Crystal record: SrSnBr2I2 (R3m)

This crystal was derived from PbSnBr2I2 (R3m; itself made from PbI2 by substitution) by replacing Pb by Sr.

Structure relaxed by rev-vdW-DF2 in the program VASP. Also run on that structure: the hybrid HSEsol (VASP) and r2SCAN+rVV10 (VASP).

Computing times, on virtual CPUs of a shared server
Method | k-points | One run
rev-vdW-DF2 (VASP) | 6×6×6 | 3.5 min on 4 CPUs
r2SCAN+rVV10 (VASP) | 6×6×6 | 17 min on 2 CPUs
HSEsol (VASP) | 4×4×4 | 8.2 min on 8 CPUs
One run is the wall time to compute the 6-atom cell from scratch, at fixed geometry with those k-points, plus any analysis of its bands, orbitals and charges, which differs between methods.

The HSEsol k-mesh misses a band edge, which was reached by a step of 0.09 eV along the rev-vdW-DF2 bands. Spin-orbit coupling is left out of the properties listed below, though the crystal holds I. The formation energy's elemental references include the Br2 molecule and the I2 molecule. In rev-vdW-DF2, the valence edge lies off the points of symmetry and was only roughly located, which at times puts the hole mass 10% or more off.

Property | Method and value
Band gap (eV) | rev-vdW-DF2 gives 1.97, HSEsol gives 2.67, r2SCAN+rVV10 gives 2.28
Formation energy (eV/atom) | rev-vdW-DF2 gives −1.553
Volume per atom (Å³) | rev-vdW-DF2 gives 39.12
Harmonic-mean electron mass (m_e) | rev-vdW-DF2 gives 0.404
Harmonic-mean hole mass (m_e) | rev-vdW-DF2 gives 2.13

In rev-vdW-DF2 the gap is indirect; the valence edge is mainly Br p, I p and Sn s; the conduction edge is mainly Sn p. Local-orbital LDA in the program SIESTA disagrees on the volume per atom, giving 35.83 Å³.

data_SrSnBr2I2
_symmetry_space_group_name_H-M 'R3m'
_symmetry_Int_Tables_number 160
_cell_length_a 4.537
_cell_length_b 4.537
_cell_length_c 39.504
_cell_angle_alpha 90
_cell_angle_beta 90
_cell_angle_gamma 120
loop_
_atom_site_label
_atom_site_fract_x
_atom_site_fract_y
_atom_site_fract_z
Br1 0 0 0.8758
Br2 0 0 0.7085
Sn1 0 0 0.0031
I1 0 0 0.1206
I2 0 0 0.2891
Sr1 0 0 0.5028

Sr has 3 Br at 3.05 and 3 I at 3.25 Å; Sn has 3 Br at 3.03 and 3 I at 3.22 Å.